Relaxed structures: BaCO3

The amount of K in BaCO3 was varied, by putting it in place of one Ba atom in cells of 40 and 20 atoms. In each cell the atoms and the lattice relaxed.

BaCO3 (Ama2), relaxed in MS1 (VASP):
{"group": "Ama2", "cell": {"a": 9.342, "b": 7.237, "c": 4.981}, "sites": [["Ba", "4a", 0, 0, 0.9862], ["C", "4b", 0.25, 0.1487, 0.4219], ["O", "4b", 0.25, 0.1286, 0.1637], ["O", "8c", 0.1284, 0.1607, 0.5466]]}

K substituting for Ba in BaCO3 (Ama2), 12.5% K, spin-polarized, relaxed in PBEsol (our DFT code):
{"group": "C2", "cell": {"a": 14.717, "b": 9.416, "c": 9.236, "beta": 90.33}, "sites": [["Ba", "2a", 0, 0.9856, 0], ["Ba", "2b", 0, 0.4927, 0.5], ["Ba", "2b", 0, 0.9773, 0.5], ["Ba", "4c", 0.2461, 0.7629, 0.9998], ["Ba", "4c", 0.2497, 0.7582, 0.5072], ["C", "4c", 0.0636, 0.2059, 0.2507], ["C", "4c", 0.0702, 0.7098, 0.2547], ["C", "4c", 0.1655, 0.9664, 0.7468], ["C", "4c", 0.1811, 0.4602, 0.7415], ["K", "2a", 0, 0.4573, 0], ["O", "4c", 0.0059, 0.1033, 0.2541], ["O", "4c", 0.0338, 0.5889, 0.2361], ["O", "4c", 0.0859, 0.7542, 0.3866], ["O", "4c", 0.0885, 0.2653, 0.3713], ["O", "4c", 0.0937, 0.7882, 0.1467], ["O", "4c", 0.0963, 0.2454, 0.1282], ["O", "4c", 0.1231, 0.8463, 0.7494], ["O", "4c", 0.1717, 0.3238, 0.7461], ["O", "4c", 0.1742, 0.5217, 0.6159], ["O", "4c", 0.1855, 0.0204, 0.6222], ["O", "4c", 0.1891, 0.0239, 0.8678], ["O", "4c", 0.1984, 0.5289, 0.858]]}

K substituting for Ba in BaCO3 (Ama2), 12.5% K, spin-polarized, relaxed in r2SCAN (our DFT code):
{"group": "C2", "cell": {"a": 14.783, "b": 9.46, "c": 9.293, "beta": 90.6}, "sites": [["Ba", "2a", 0, 0.9822, 0], ["Ba", "2b", 0, 0.4897, 0.5], ["Ba", "2b", 0, 0.978, 0.5], ["Ba", "4c", 0.2484, 0.764, 0.0015], ["Ba", "4c", 0.2489, 0.2606, 0.4964], ["C", "4c", 0.0627, 0.2038, 0.2517], ["C", "4c", 0.0704, 0.7079, 0.2556], ["C", "4c", 0.1658, 0.9661, 0.7474], ["C", "4c", 0.1778, 0.4643, 0.7419], ["K", "2a", 0, 0.4535, 0], ["O", "4c", 0.005, 0.1029, 0.2525], ["O", "4c", 0.0334, 0.5889, 0.2351], ["O", "4c", 0.0852, 0.7513, 0.3867], ["O", "4c", 0.0872, 0.2606, 0.3726], ["O", "4c", 0.0958, 0.7858, 0.1498], ["O", "4c", 0.0963, 0.2445, 0.132], ["O", "4c", 0.1234, 0.8474, 0.749], ["O", "4c", 0.1581, 0.3317, 0.747], ["O", "4c", 0.1771, 0.5252, 0.6171], ["O", "4c", 0.1865, 0.0203, 0.6247], ["O", "4c", 0.1889, 0.0234, 0.8675], ["O", "4c", 0.1997, 0.5299, 0.8571]]}

K substituting for Ba in BaCO3 (Ama2), 25% K, spin-polarized, relaxed in PBEsol (our DFT code) (doubtful):
20
Lattice="0 0 4.7121 0.1855 -7.4548 0 9.216 -0.2406 0" pbc="T T T"
O 5.721 -4.942 0.239
O 3.681 -2.754 0.239
O 7.941 -4.539 0.297
O 1.461 -3.157 0.297
O 2.357 -7.206 0.888
O 7.045 -0.489 0.888
C 2.543 -6.493 1.927
C 6.859 -1.202 1.927
O 3.758 -6.348 2.382
O 5.644 -1.348 2.382
O 1.574 -5.901 2.517
Ba 4.701 -3.848 2.476
Ba 0.093 -3.727 2.516
O 7.827 -1.794 2.517
O 6.986 -5.388 3.189
O 2.416 -2.307 3.189
K 0 0 4.223
C 6.9 -4.965 4.406
C 2.501 -2.73 4.406
Ba 4.608 -0.12 4.615

K substituting for Ba in BaCO3 (Ama2), 25% K, spin-polarized, relaxed in MS1 (VASP):
20
Lattice="0 0 4.8165 0.1351 -7.5193 0 9.3472 -0.177 0" pbc="T T T"
O 5.792 -4.958 0.234
O 3.691 -2.738 0.234
O 8.014 -4.535 0.301
O 1.468 -3.162 0.301
O 2.379 -7.211 0.903
O 7.103 -0.485 0.903
C 2.516 -6.532 1.976
C 6.966 -1.164 1.976
O 3.718 -6.353 2.46
Ba 0.068 -3.76 2.544
Ba 4.741 -3.848 2.485
O 5.764 -1.343 2.46
O 1.507 -6.008 2.568
O 7.975 -1.688 2.568
O 7.06 -5.328 3.266
O 2.422 -2.369 3.266
K 0 0 4.386
C 6.972 -4.948 4.501
C 2.511 -2.748 4.501
Ba 4.674 -0.089 4.697
